Relaxed structures: Co

One point defect at a time was put into pure Co: Co vacancy; H interstitial. The perfect cell has 27 atoms. Its lattice was held, and the atoms relaxed.

Co (Fm-3m), spin-polarized, relaxed in LDA:
{"group": "Fm-3m", "cell": {"a": 3.427}, "sites": [["Co", "4a", 0, 0, 0]]}

A neutral Co vacancy in Co (Fm-3m), 27-atom cell, spin-polarized, relaxed in LDA:
{"group": "Fm-3m", "cell": {"a": 10.281}, "sites": [["Co", "24e", 0, 0, 0.3326], ["Co", "32f", 0.1666, 0.1666, 0.3334], ["Co", "48h", 0, 0.1662, 0.1662]]}

A neutral Co vacancy in Co (Fm-3m), 27-atom cell, spin-polarized, relaxed in r2SCAN:
{"group": "Fm-3m", "cell": {"a": 10.537}, "sites": [["Co", "24e", 0, 0, 0.3327], ["Co", "32f", 0.1667, 0.1667, 0.3333], ["Co", "48h", 0, 0.1662, 0.1662]]}

A neutral H interstitial in Co (Fm-3m), 27-atom cell, spin-polarized, relaxed in LDA:
{"group": "Fm-3m", "cell": {"a": 10.281}, "sites": [["Co", "4a", 0, 0, 0], ["Co", "24e", 0, 0, 0.3296], ["Co", "32f", 0.1671, 0.1671, 0.3329], ["Co", "48h", 0, 0.1667, 0.1667], ["H", "4b", 0, 0, 0.5]]}

A neutral H interstitial in Co (Fm-3m), 27-atom cell, spin-polarized, relaxed in r2SCAN:
{"group": "Fm-3m", "cell": {"a": 10.537}, "sites": [["Co", "4a", 0, 0, 0], ["Co", "24e", 0, 0, 0.3297], ["Co", "32f", 0.1669, 0.1669, 0.3331], ["Co", "48h", 0, 0.1667, 0.1667], ["H", "4b", 0, 0, 0.5]]}
